Na5AuBr2Cl2 (C2/m)

Na5AuBr2Cl2 was modelled from K5AuCl4 (C2/m) by replacing K by Na, then replacing 50% of the Cl by Br in an ordered pattern.

How was it computed?
Structure relaxed by HSE06 in the program VASP. Relaxed separately: r2SCAN (VASP) and the machine-learned potential PET-MAD-S 1.6.

Computing times, on virtual CPUs of a shared Intel Xeon server
Method | k-points | One run
HSE06 (VASP) | 3×3×3 | 4.8 min on 8 CPUs
r2SCAN (VASP) | 6×6×6 | 5.7 min on 2 CPUs
SCAN (VASP) | 6×6×6 | 8.2 min on 2 CPUs
DSH (VASP) | 3×3×3 | 2.9 min on 12 CPUs
PET-MAD-S 1.6 | n/a | under 1 s on 1 CPU
One run is the wall time to compute the 10-atom cell from scratch, at fixed geometry with those k-points, plus any analysis of its bands, orbitals and charges, which differs between methods. One run of DSH (VASP) leaves out the run for its permittivity. Semilocal runs correct the energies, forces and stresses of HSE06 (VASP) for a coarse k-mesh, and a single run's time leaves them out.

The formation energy's elemental references include the Br2 molecule. The HSE06 k-mesh is coarse, which can put its gap about 0.1 eV off.

Where are the atoms?
{"space_group": "C2/m (No. 12)", "abc_angstrom": [13.791, 4.121, 10.294], "angles": [90, 119.76, 90], "sites": [["Br", "4i", 0.2024, 0, 0.295], ["Cl", "4i", 0.3999, 0, 0.0958], ["Na", "2a", 0, 0, 0], ["Na", "4i", 0.8, 0, 0.1839], ["Na", "4i", 0.599, 0, 0.3877], ["Au", "2c", 0, 0, 0.5]]}

What is known of its stability?
At 0 K, PET-MAD-S 1.6 finds no imaginary vibration in a supercell of 80 atoms. Its HSE06 energy of mixing from Na5AuCl4 and Na5AuBr4 in the C2/m structure is +4 meV/atom.

What does the calculation predict?
Property | Method and value
Band gap (eV) | HSE06 gives 3.32, r2SCAN gives 3.27
Formation energy (eV/atom) | HSE06 gives −1.465, r2SCAN gives −1.611, PET-MAD-S 1.6 gives −1.608
Volume per atom (Å³) | HSE06 gives 25.39, r2SCAN gives 24.44, PET-MAD-S 1.6 gives 24.53
Bulk modulus (GPa) | PET-MAD-S 1.6 gives 23
Harmonic-mean electron mass (m_e) | r2SCAN gives 0.616

The hybrid DSH in the program VASP disagrees on the band gap, giving 4.56 eV.